Relaxed structures: In3AsS2

One point defect at a time was put into In3AsS2: S vacancy; As vacancy; H interstitial. The perfect cell has 30 atoms. Its lattice was held, and the atoms relaxed.

A neutral S vacancy in In3AsS2 (Immm), 30-atom cell, relaxed in r2SCAN:
29
Lattice="5.9508 2.8156 -6.0364 5.9508 2.8156 6.0364 7.9344 -5.6311 0" pbc="T T T"
In 11.928 -0.038 -4.057
In 7.979 0.208 -4.101
S 12.095 -2.797 -4.002
S 7.974 2.868 -3.924
S 13.884 -0.003 -2.215
S 5.946 0.091 -2.183
S 9.877 0.067 -2.237
In 9.797 -2.805 -2.144
In 13.886 -2.751 -1.981
In 9.918 2.813 -2.001
As 11.844 -2.82 -0.078
In 3.966 -0.002 -0.102
In 8.024 0.008 -0.099
As 7.935 -2.818 0.013
As 7.937 2.823 -0.02
As 11.898 2.803 -0.02
In 12.329 -0.025 0.692
In 15.442 0.019 0.689
In 5.904 2.602 1.933
In 9.891 -2.783 1.982
S 9.723 -0.024 2.034
In 9.917 2.813 1.984
S 5.91 -0.058 2.112
S 11.942 -2.888 3.8
In 12.018 -0.016 3.897
S 7.938 2.718 3.853
In 7.931 -0.07 4.054
In 13.795 -2.829 5.938
As 9.969 0 5.961

A neutral As vacancy in In3AsS2 (Immm), 30-atom cell, relaxed in r2SCAN:
{"group": "C2/m", "cell": {"a": 13.166, "b": 12.073, "c": 9.73, "beta": 119.32}, "sites": [["As", "4i", 0.0968, 0, 0.8975], ["As", "4i", 0.2074, 0.5, 0.3062], ["In", "2b", 0, 0.5, 0], ["In", "4g", 0, 0.1639, 0], ["In", "4i", 0.0941, 0, 0.3941], ["In", "4i", 0.1603, 0.5, 0.7329], ["In", "8j", 0.0976, 0.3361, 0.4054], ["In", "8j", 0.2027, 0.1648, 0.8041], ["S", "4h", 0, 0.166, 0.5], ["S", "8j", 0.1045, 0.3184, 0.9089], ["S", "8j", 0.1921, 0.1775, 0.2931]]}

A neutral As vacancy in In3AsS2 (Immm), 30-atom cell, relaxed in PBEsol:
{"group": "C2/m", "cell": {"a": 13.098, "b": 11.94, "c": 9.67, "beta": 119.62}, "sites": [["As", "4i", 0.1023, 0, 0.9032], ["As", "4i", 0.2044, 0.5, 0.3053], ["In", "2b", 0, 0.5, 0], ["In", "4g", 0, 0.1645, 0], ["In", "4i", 0.0941, 0, 0.391], ["In", "4i", 0.1654, 0.5, 0.7438], ["In", "8j", 0.0968, 0.3372, 0.4063], ["In", "8j", 0.2023, 0.1664, 0.8023], ["S", "4h", 0, 0.1681, 0.5], ["S", "8j", 0.1029, 0.3211, 0.9078], ["S", "8j", 0.1934, 0.1757, 0.2957]]}

A neutral H interstitial in In3AsS2 (Immm), 30-atom cell, relaxed in r2SCAN:
31
Lattice="5.9508 2.8156 -6.0364 5.9508 2.8156 6.0364 7.9344 -5.6311 0" pbc="T T T"
In 13.839 -2.807 -6.002
In 7.886 0.02 -4.097
In 11.876 -0.023 -4.084
S 11.87 -2.816 -3.946
S 7.885 2.824 -3.891
S 5.949 -0.008 -2.197
S 9.871 0.036 -2.222
S 13.846 -0.009 -2.207
In 9.759 -2.752 -2.15
In 13.838 -2.828 -1.999
In 9.867 2.838 -2.004
As 11.674 -2.82 -0.22
In 11.82 0.003 -0.085
As 7.877 -2.813 -0.032
In 3.985 -0.006 0.037
In 7.899 0 -0.026
In 15.837 -0.016 -0.044
As 7.909 2.813 -0.019
As 11.872 2.824 -0.048
As 15.839 2.797 -0.017
H 12.876 -2.731 0.872
In 9.885 -2.813 1.942
In 9.926 2.807 1.96
S 9.873 -0.002 2.135
S 13.811 -0.011 2.096
S 5.933 0.009 2.152
In 6.167 2.753 2.243
S 11.87 -2.822 3.825
S 8.033 2.8 3.934
In 7.933 -0.055 4.043
In 11.852 -0.009 4.014

A neutral H interstitial in In3AsS2 (Immm), 30-atom cell, relaxed in PBEsol:
31
Lattice="5.9266 2.7869 -5.9698 5.9266 2.7869 5.9698 7.9021 -5.5739 0" pbc="T T T"
In 13.791 -2.781 -5.946
In 7.848 0.011 -4.045
In 11.833 -0.026 -4.024
S 11.817 -2.794 -3.928
S 7.854 2.791 -3.878
In 9.706 -2.734 -2.156
S 9.823 0.031 -2.17
S 5.919 -0.011 -2.136
S 13.791 -0.012 -2.143
In 13.781 -2.803 -1.992
In 9.819 2.804 -1.99
As 11.619 -2.797 -0.216
In 11.762 0.002 -0.086
As 7.851 -2.786 -0.036
In 7.874 -0.003 -0.027
In 15.768 -0.015 -0.045
As 7.869 2.78 -0.012
As 11.821 2.794 -0.047
As 15.78 2.772 -0.014
In 3.991 -0.005 0.05
H 12.85 -2.64 0.826
In 9.844 -2.789 1.938
S 13.735 -0.005 2.019
In 9.879 2.779 1.952
S 5.913 0.004 2.104
S 9.831 -0.004 2.079
In 6.142 2.719 2.243
S 11.827 -2.789 3.814
S 8.009 2.773 3.946
In 7.907 -0.047 3.994
In 11.805 -0.009 3.957
